Computed properties of Hf3P (Cmcm)

The starting structure is a calculated one from the Alexandria database (agm005543470).

Structure relaxed by r2SCAN in our DFT code. Also run on that structure: the hybrid HSE06 (our DFT code). Relaxed separately: PBEsol (our DFT code) and the machine-learned potential PET-MAD-S 1.6.

Computing times, on virtual CPUs of a shared AMD EPYC server
Method | k-points | One run
r2SCAN (our DFT code) | 11×11×5 | 2.2 min on 1 CPU
r2SCAN (VASP) | 11×11×5 | not given
PBEsol (our DFT code) | 11×11×5 | 76 s on 1 CPU
r2SCAN+SOC (our DFT code) | 11×11×5 | 99 s on 4 CPUs
HSE06 (our DFT code) | 10×10×5 | 64 s on 16 CPUs
PET-MAD-S 1.6 | n/a | under 1 s on 1 CPU
One run is the wall time to compute the 8-atom cell from scratch, at fixed geometry with those k-points, plus any analysis of its bands, orbitals and charges, which differs between methods.

The formation energy's elemental references include orthorhombic P. HSE06 tends to make a metal's bands too wide and its moments too large, so a GGA is often nearer to measurement. The density of states is a broadened average over interpolated bands, and can be 20% or more from the value at the Fermi level itself.

data_Hf3P
_symmetry_space_group_name_H-M 'Cmcm'
_symmetry_Int_Tables_number 63
_cell_length_a 3.503
_cell_length_b 10.366
_cell_length_c 8.427
_cell_angle_alpha 90
_cell_angle_beta 90
_cell_angle_gamma 90
loop_
_atom_site_label
_atom_site_fract_x
_atom_site_fract_y
_atom_site_fract_z
P1 0 0.2311 0.25
Hf1 0 0.0639 0.75
Hf2 0 0.6376 0.0436

At 0 K, PBEsol finds no imaginary vibration at the zone centre.

Formation energy (eV/atom): r2SCAN gives −0.850, PBEsol gives −0.836, PET-MAD-S 1.6 gives −0.862
Volume per atom (Å³): r2SCAN gives 19.12, PBEsol gives 18.62, PET-MAD-S 1.6 gives 19.08
Bulk modulus (GPa): PBEsol gives 143, PET-MAD-S 1.6 gives 121
Density of states at E_F (states/eV per atom): r2SCAN gives 0.53, HSE06 gives 0.39, PBEsol gives 0.68
Shear modulus (GPa): PBEsol gives 63, PET-MAD-S 1.6 gives 71
Debye temperature from elasticity (K): PBEsol gives 281, PET-MAD-S 1.6 gives 296
Highest phonon at Γ (cm⁻¹): PBEsol gives 329, PET-MAD-S 1.6 gives 318

It has no band gap in r2SCAN, and the states at the Fermi level are mainly Hf d. It has none in HSE06 either.